Relaxed structures: SnGeSe2

In a sheet of SnGeSe2, one Se atom in 16 (next to 2 Ge and 1 Sn) was replaced by As, Br or Bi. All runs used one cell of 32 atoms, in which the atoms and the in-plane lattice relaxed.

A sheet of SnGeSe2, relaxed in PBEsol (our DFT code):
32
Lattice="8.3212 8.194 0 -8.3212 8.194 0 0 0 16.1495" pbc="T T F"
Sn 0.395 1.101 6.694
Se -1.855 3.262 6.734
Se 2.305 3.262 6.734
Sn -3.765 9.295 6.694
Sn 0.395 9.295 6.694
Sn 4.556 9.295 6.694
Se -1.855 11.456 6.734
Se 2.305 11.456 6.734
Se -6.032 7.151 6.787
Se -1.871 7.151 6.787
Se 2.29 7.151 6.787
Se 6.45 7.151 6.787
Ge -3.717 5.197 6.936
Ge 0.443 5.197 6.936
Ge 4.604 5.197 6.936
Ge 0.443 13.391 6.936
Ge -1.637 3.168 9.213
Ge 2.523 3.168 9.213
Ge -1.637 11.362 9.213
Ge 2.523 11.362 9.213
Se 0.209 1.214 9.362
Se -3.936 5.103 9.416
Se 0.225 5.103 9.416
Se 4.386 5.103 9.416
Se -3.951 9.408 9.362
Se 0.209 9.408 9.362
Se 4.37 9.408 9.362
Se 0.225 13.297 9.416
Sn -5.846 7.264 9.455
Sn -1.685 7.264 9.455
Sn 2.476 7.264 9.455
Sn 6.636 7.264 9.455

A sheet of SnGeSe2, relaxed in SG4 (VASP):
32
Lattice="8.2272 8.1787 0 -8.2272 8.1787 0 0 0 16.1495" pbc="T T F"
Sn 0.369 1.099 6.716
Se -1.807 3.265 6.712
Se 2.307 3.265 6.712
Sn -3.745 9.278 6.716
Sn 0.369 9.278 6.716
Sn 4.482 9.278 6.716
Se -1.807 11.444 6.712
Se 2.307 11.444 6.712
Se -5.931 7.129 6.769
Se -1.818 7.129 6.769
Se 2.296 7.129 6.769
Se 6.409 7.129 6.769
Ge -3.713 5.187 6.964
Ge 0.401 5.187 6.964
Ge 4.514 5.187 6.964
Ge 0.401 13.366 6.964
Ge -1.656 3.162 9.186
Ge 2.457 3.162 9.186
Ge -1.656 11.341 9.186
Ge 2.457 11.341 9.186
Se 0.239 1.22 9.38
Se -3.863 5.084 9.437
Se 0.25 5.084 9.437
Se 4.364 5.084 9.437
Sn -5.802 7.25 9.433
Sn -1.688 7.25 9.433
Sn 2.425 7.25 9.433
Sn 6.539 7.25 9.433
Se -3.875 9.399 9.38
Se 0.239 9.399 9.38
Se 4.353 9.399 9.38
Se 0.25 13.263 9.437

A sheet of SnGeSe2, relaxed in HSE06 (VASP) (doubtful: it relaxed to a cell whose proportions differ from the given one's by over 8%):
32
Lattice="8.9484 8.0233 0 -8.9484 8.0233 0 0 0 16.1495" pbc="T T F"
Sn 0.508 1.09 6.617
Sn -3.967 9.113 6.617
Sn 0.508 9.113 6.617
Sn 4.982 9.113 6.617
Ge -3.87 5.084 6.821
Ge 0.604 5.084 6.821
Ge 5.078 5.084 6.821
Ge 0.604 13.107 6.821
Se -2.088 3.169 6.86
Se 2.386 3.169 6.86
Se -6.603 7.024 6.877
Se -2.129 7.024 6.877
Se 2.345 7.024 6.877
Se 6.82 7.024 6.877
Se -2.088 11.193 6.86
Se 2.386 11.193 6.86
Se 0.108 1.166 9.273
Ge -1.633 3.106 9.329
Ge 2.841 3.106 9.329
Se -4.326 5.021 9.289
Se 0.149 5.021 9.289
Se 4.623 5.021 9.289
Se -4.366 9.189 9.273
Se 0.108 9.189 9.273
Se 4.583 9.189 9.273
Ge -1.633 11.13 9.329
Ge 2.841 11.13 9.329
Se 0.149 13.044 9.289
Sn -6.204 7.101 9.532
Sn -1.729 7.101 9.532
Sn 2.745 7.101 9.532
Sn 7.219 7.101 9.532

As substituting for Se (next to 2 Ge and 1 Sn) in a sheet of SnGeSe2, 1 in 16, relaxed in PBEsol (our DFT code) (doubtful: the result may have an error that comes from the set-up or the analysis):
32
Lattice="8.3009 8.2498 0 -8.1739 8.1148 0 0 0 16.1495" pbc="T T F"
Sn 0.353 1.139 6.715
Se 2.296 3.222 6.694
Se -1.768 3.266 6.704
Se -1.778 7.092 6.706
Se 2.326 7.105 6.745
Sn 0.472 9.343 6.683
Sn 4.564 9.365 6.697
Se -1.768 11.363 6.694
Se 2.377 11.46 6.713
Se -5.9 7.094 6.799
Se 6.447 7.156 6.797
Sn -3.686 9.235 6.753
Ge -3.653 5.181 6.919
Ge 4.558 5.317 6.904
Ge 0.495 13.412 6.935
Ge 0.448 5.17 7.076
Ge -1.533 3.231 9.218
Ge 2.46 3.331 9.157
Ge -1.583 11.361 9.181
Ge 2.595 11.402 9.201
Se 0.214 1.17 9.384
Se -3.828 5.04 9.397
Se 4.388 5.096 9.382
Sn -1.542 7.244 9.351
Sn 2.429 7.271 9.425
Se 0.296 9.368 9.356
Se 4.398 9.405 9.352
Se 0.316 13.254 9.402
Sn -5.743 7.203 9.476
Sn 6.589 7.371 9.473
Se -3.746 9.25 9.475
As 0.388 4.994 9.627

As substituting for Se (next to 2 Ge and 1 Sn) in a sheet of SnGeSe2, 1 in 16, relaxed in SG4 (VASP) (doubtful: the result may have an error that comes from the set-up or the analysis):
32
Lattice="8.1925 8.2227 0 -8.0911 8.1123 0 0 0 16.1495" pbc="T T F"
Sn 0.326 1.139 6.735
Se 2.294 3.23 6.687
Se -1.722 3.277 6.685
Se -1.738 7.086 6.696
Se 2.317 7.091 6.734
Sn 0.431 9.31 6.708
Sn 4.478 9.328 6.717
Se -1.738 11.359 6.681
Se 2.363 11.442 6.694
Se -5.81 7.085 6.77
Se 6.4 7.126 6.78
Sn -3.684 9.221 6.757
Ge -3.66 5.173 6.943
Ge 4.473 5.287 6.936
Ge 0.429 13.371 6.957
Ge 0.403 5.164 7.089
Ge 2.399 3.298 9.15
Ge -1.556 3.237 9.19
Ge -1.613 11.326 9.165
Ge 2.511 11.369 9.176
Sn -1.556 7.218 9.337
Se 0.245 1.188 9.397
Se -3.765 5.039 9.412
Se 4.363 5.076 9.408
Sn -5.722 7.2 9.444
Sn 2.375 7.236 9.413
Se 0.312 9.362 9.376
Se 4.373 9.397 9.369
Se 0.325 13.222 9.421
Sn 6.484 7.344 9.452
Se -3.712 9.271 9.472
As 0.372 5.006 9.641

As substituting for Se (next to 2 Ge and 1 Sn) in a sheet of SnGeSe2, 1 in 16, relaxed in r2SCAN (our DFT code) (doubtful: it relaxed to a cell whose proportions differ from the given one's by over 8%):
32
Lattice="9.0181 8.1223 0 -8.8858 7.995 0 0 0 16.1495" pbc="T T F"
Sn 0.498 1.032 6.578
Se 2.316 3.188 6.638
Sn 0.569 9.23 6.577
Sn 5.093 9.237 6.607
Se -2.051 7.012 6.697
Ge -3.76 5.025 6.783
Ge 5.046 5.197 6.784
Se 2.327 7.104 6.838
Sn -3.917 9.115 6.795
Ge 0.761 13.21 6.825
Se -1.988 3.156 6.877
Se -6.501 7.008 6.932
Se 6.816 7.065 6.898
Se -2.098 11.245 6.873
Se 2.468 11.264 6.886
Ge 0.603 5.13 7.038
Ge 2.594 3.391 9.101
Se 0.142 1.061 9.249
Se 4.476 5.103 9.247
Se 0.079 9.276 9.248
Se 4.647 9.259 9.248
Se -4.218 4.958 9.268
Ge -1.581 11.254 9.331
Se 0.235 13.11 9.275
Ge -1.432 3.09 9.387
Sn -1.688 7.181 9.361
Ge 3.009 11.221 9.353
As 0.461 4.858 9.545
Sn 2.701 7.24 9.504
Se -4.029 8.959 9.488
Sn -6.024 7.029 9.606
Sn 7.277 7.193 9.554

As substituting for Se (next to 2 Ge and 1 Sn) in a sheet of SnGeSe2, 1 in 16, relaxed in HSE06 (VASP) (doubtful: the result may have an error that comes from the set-up or the analysis):
32
Lattice="8.8001 8.1406 0 -8.6903 8.0324 0 0 0 16.1495" pbc="T T F"
Sn 0.452 1.049 6.599
Sn 0.531 9.239 6.588
Sn 4.923 9.25 6.625
Se 2.299 3.201 6.653
Se -1.986 7.04 6.696
Se -1.93 3.19 6.845
Ge -3.736 5.058 6.806
Ge 4.901 5.207 6.8
Se 2.318 7.109 6.832
Sn -3.851 9.139 6.781
Se -2.019 11.276 6.85
Ge 0.673 13.25 6.846
Se -6.342 7.04 6.909
Se 6.695 7.086 6.876
Se 2.426 11.308 6.857
Ge 0.561 5.127 7.043
Ge 2.543 3.385 9.114
Se 0.159 1.092 9.266
Se -4.115 4.989 9.291
Se 4.436 5.107 9.27
Se 0.128 9.3 9.261
Se 4.564 9.297 9.267
Ge -1.587 11.273 9.314
Ge 2.875 11.252 9.329
Se 0.24 13.15 9.301
Ge -1.468 3.114 9.356
Sn -1.667 7.207 9.355
Sn 2.613 7.244 9.499
Sn 7.068 7.228 9.536
Se -3.937 9.014 9.479
As 0.436 4.889 9.566
Sn -5.946 7.07 9.583

Br substituting for Se (next to 2 Ge and 1 Sn) in a sheet of SnGeSe2, 1 in 16, relaxed in PBEsol (our DFT code) (doubtful: the result may have an error that comes from the set-up or the analysis):
32
Lattice="8.3251 8.2515 0 -8.2697 8.1924 0 0 0 16.1495" pbc="T T F"
Se -1.985 3.117 6.319
Sn 0.351 1.112 6.588
Sn 4.431 9.212 6.552
Se -5.992 7.129 6.704
Se 6.437 7.147 6.743
Sn -3.729 9.27 6.709
Sn 0.429 9.292 6.742
Se -1.818 11.428 6.731
Se 2.32 11.489 6.673
Ge -3.718 5.188 6.779
Se 2.258 3.275 6.903
Se -1.802 7.116 6.899
Ge 0.446 13.413 6.874
Ge 4.535 5.248 6.967
Se 2.215 7.038 6.986
Ge 0.253 5.009 7.476
Ge -1.611 3.265 8.759
Ge 2.603 11.463 9.146
Se 0.183 1.21 9.244
Se 4.615 9.649 9.196
Ge -1.617 11.451 9.203
Se -3.879 5.086 9.257
Ge 2.619 3.159 9.365
Sn -5.873 7.247 9.363
Sn 6.646 7.356 9.403
Se -3.887 9.369 9.396
Se 0.262 9.427 9.415
Se 0.275 13.334 9.361
Se 4.433 5.106 9.452
Sn -1.721 7.446 9.564
Sn 2.674 7.537 9.562
Br 0.587 5.399 10.058

Br substituting for Se (next to 2 Ge and 1 Sn) in a sheet of SnGeSe2, 1 in 16, relaxed in r2SCAN (our DFT code) (doubtful: it relaxed to a cell whose proportions differ from the given one's by over 8%):
32
Lattice="9.2441 8.0269 0 -9.1743 7.961 0 0 0 16.1495" pbc="T T F"
Se -2.405 3.028 6.316
Sn 0.585 1.104 6.505
Sn 4.928 8.928 6.484
Ge -3.949 5.075 6.613
Sn -3.882 9.006 6.602
Sn 0.63 9.03 6.658
Ge 0.722 13.054 6.744
Ge 5.209 5.039 6.813
Se -6.804 6.975 6.81
Se 6.895 6.953 6.803
Se -2.129 11.129 6.868
Se 2.466 11.141 6.877
Se -2.072 6.884 6.96
Se 2.368 3.152 7.105
Se 2.377 6.974 7.085
Ge 0.425 4.821 7.611
Ge -1.678 3.186 8.678
Se -0.098 1.19 9.08
Se -4.434 4.985 9.112
Se 4.974 9.332 9.143
Se 0.172 13.051 9.196
Se 4.751 5.004 9.324
Se -4.351 9.02 9.266
Se 0.037 9.201 9.308
Ge 3.118 11.113 9.315
Ge -1.605 11.185 9.332
Sn -6.311 6.994 9.445
Sn 7.419 7.13 9.446
Ge 3.091 3.067 9.511
Sn -1.901 7.299 9.623
Sn 3.06 7.258 9.644
Br 0.654 5.224 10.113

Br substituting for Se (next to 2 Ge and 1 Sn) in a sheet of SnGeSe2, 1 in 16, relaxed in HSE06 (VASP) (doubtful: it relaxed to a cell whose proportions differ from the given one's by over 8%):
32
Lattice="8.969 8.0782 0 -8.9085 8.0195 0 0 0 16.1495" pbc="T T F"
Se -2.285 3.061 6.331
Sn 0.514 1.111 6.524
Sn 4.8 8.998 6.491
Ge -3.886 5.091 6.642
Sn -3.847 9.079 6.624
Sn 0.563 9.078 6.663
Ge 5.042 5.095 6.835
Se -6.584 7.026 6.778
Se 6.777 7.001 6.804
Se -2.043 11.205 6.842
Se 2.42 11.215 6.822
Ge 0.64 13.135 6.761
Se -2.014 6.954 6.934
Se 2.331 3.184 7.069
Se 2.291 6.976 7.069
Ge 0.396 4.882 7.58
Ge -1.7 3.172 8.735
Se -0.028 1.201 9.127
Se -4.296 5.02 9.141
Se 4.89 9.422 9.143
Se 0.211 13.109 9.231
Se 4.658 5.044 9.343
Se -4.217 9.105 9.296
Se 0.079 9.253 9.321
Ge -1.598 11.236 9.31
Ge 2.968 11.183 9.272
Sn -6.197 7.052 9.419
Ge 2.957 3.111 9.495
Sn 7.206 7.176 9.454
Sn -1.865 7.331 9.599
Sn 2.954 7.318 9.625
Br 0.659 5.258 10.112

Bi substituting for Se (next to 2 Ge and 1 Sn) in a sheet of SnGeSe2, 1 in 16, relaxed in PBEsol (our DFT code) (doubtful: the result may have an error that comes from the set-up or the analysis):
32
Lattice="8.3568 8.2878 0 -8.2191 8.1416 0 0 0 16.1495" pbc="T T F"
Sn 4.598 9.378 6.645
Sn 0.372 1.15 6.703
Se 2.29 3.249 6.723
Se -1.772 3.275 6.698
Se 2.322 7.121 6.731
Se 6.474 7.181 6.748
Sn -3.684 9.282 6.741
Sn 0.506 9.37 6.664
Se -1.766 11.412 6.695
Se 2.392 11.516 6.673
Se -5.918 7.125 6.802
Se -1.786 7.128 6.754
Ge -3.647 5.206 6.905
Ge 4.613 5.324 6.876
Ge 0.551 13.467 6.896
Ge 0.449 5.18 7.15
Ge -1.709 3.114 9.19
Ge 2.605 3.286 9.174
Ge -1.543 11.424 9.173
Ge 2.625 11.45 9.163
Se 0.315 9.427 9.341
Se 4.439 9.468 9.3
Se 0.173 1.16 9.366
Se -3.866 5.05 9.379
Se 4.428 5.13 9.36
Sn 2.476 7.322 9.392
Sn -1.597 7.377 9.394
Sn 6.649 7.378 9.423
Se 0.337 13.319 9.368
Sn -5.78 7.23 9.468
Se -3.8 9.332 9.478
Bi 0.346 5.002 10.021

Bi substituting for Se (next to 2 Ge and 1 Sn) in a sheet of SnGeSe2, 1 in 16, relaxed in SG4 (VASP) (doubtful: the result may have an error that comes from the set-up or the analysis):
32
Lattice="8.2431 8.2749 0 -8.1245 8.1462 0 0 0 16.1495" pbc="T T F"
Sn 0.342 1.148 6.72
Se -1.73 3.288 6.678
Se 2.285 3.257 6.716
Se -1.743 7.126 6.741
Se 2.315 7.11 6.725
Se 6.419 7.165 6.733
Sn -3.673 9.28 6.746
Sn 0.472 9.354 6.686
Sn 4.507 9.36 6.66
Se -1.727 11.418 6.678
Se 2.376 11.517 6.652
Se -5.827 7.12 6.772
Ge -3.644 5.207 6.926
Ge 4.526 5.31 6.905
Ge 0.488 13.444 6.917
Ge 0.406 5.179 7.169
Ge 2.548 11.441 9.139
Ge -1.722 3.129 9.162
Ge 2.551 3.267 9.166
Ge -1.561 11.407 9.154
Se 4.404 9.465 9.316
Se 0.202 1.178 9.382
Se -3.804 5.05 9.396
Se 4.401 5.117 9.384
Sn -5.75 7.236 9.436
Sn 2.426 7.312 9.386
Sn -1.6 7.363 9.379
Sn 6.543 7.37 9.406
Se 0.336 9.427 9.358
Se 0.345 13.303 9.39
Se -3.753 9.353 9.477
Bi 0.336 5.006 10.037

Bi substituting for Se (next to 2 Ge and 1 Sn) in a sheet of SnGeSe2, 1 in 16, relaxed in r2SCAN (our DFT code) (doubtful: it relaxed to a cell whose proportions differ from the given one's by over 8%):
32
Lattice="9.1298 8.1416 0 -8.9463 7.9646 0 0 0 16.1495" pbc="T T F"
Sn 0.532 1.064 6.595
Sn 0.624 9.229 6.569
Sn 5.161 9.233 6.557
Se 2.362 3.183 6.736
Sn -3.893 9.113 6.72
Ge -3.765 5.036 6.787
Ge 5.146 5.199 6.75
Se -2.041 7.009 6.768
Se 2.357 7.076 6.775
Se -2.055 11.224 6.843
Ge 0.838 13.222 6.792
Se -2.019 3.135 6.861
Se -6.533 6.994 6.934
Se 6.896 7.073 6.865
Se 2.531 11.272 6.86
Ge 0.622 5.111 7.079
Ge 2.831 3.28 9.16
Se 4.59 5.099 9.217
Se 0.134 9.278 9.242
Se 4.708 9.26 9.193
Se 0.292 13.099 9.24
Se 0.089 1.05 9.252
Se -4.241 4.96 9.262
Ge 3.082 11.227 9.325
Ge -1.52 11.255 9.301
Ge -1.664 2.945 9.365
Sn 2.765 7.218 9.421
Sn -1.7 7.253 9.405
Se -4.15 9.076 9.446
Sn 7.373 7.181 9.523
Sn -6.065 7.04 9.594
Bi 0.374 4.882 9.955

Bi substituting for Se (next to 2 Ge and 1 Sn) in a sheet of SnGeSe2, 1 in 16, relaxed in HSE06 (VASP) (doubtful: it relaxed to a cell whose proportions differ from the given one's by over 8%):
32
Lattice="8.9169 8.1639 0 -8.7553 8.0051 0 0 0 16.1495" pbc="T T F"
Sn 0.488 1.079 6.612
Sn 0.587 9.233 6.58
Sn 5.002 9.255 6.561
Se 2.346 3.195 6.742
Sn -3.837 9.148 6.716
Se -1.962 3.173 6.836
Ge -3.734 5.074 6.805
Ge 5.007 5.211 6.765
Se -1.972 7.039 6.777
Se 2.344 7.08 6.782
Se 6.776 7.097 6.837
Se -1.977 11.263 6.821
Se 2.485 11.319 6.821
Ge 0.753 13.263 6.806
Se -6.384 7.029 6.908
Ge 0.575 5.117 7.104
Ge 2.777 3.283 9.166
Se 4.55 5.104 9.24
Se 4.621 9.299 9.196
Se 0.104 1.083 9.27
Ge -1.674 2.981 9.336
Se -4.151 4.993 9.28
Se 0.181 9.304 9.257
Ge -1.524 11.274 9.284
Ge 2.955 11.26 9.291
Se 0.294 13.148 9.262
Sn 2.693 7.229 9.428
Sn -1.668 7.276 9.41
Se -4.082 9.15 9.441
Sn 7.174 7.215 9.5
Sn -5.996 7.08 9.569
Bi 0.349 4.902 9.988
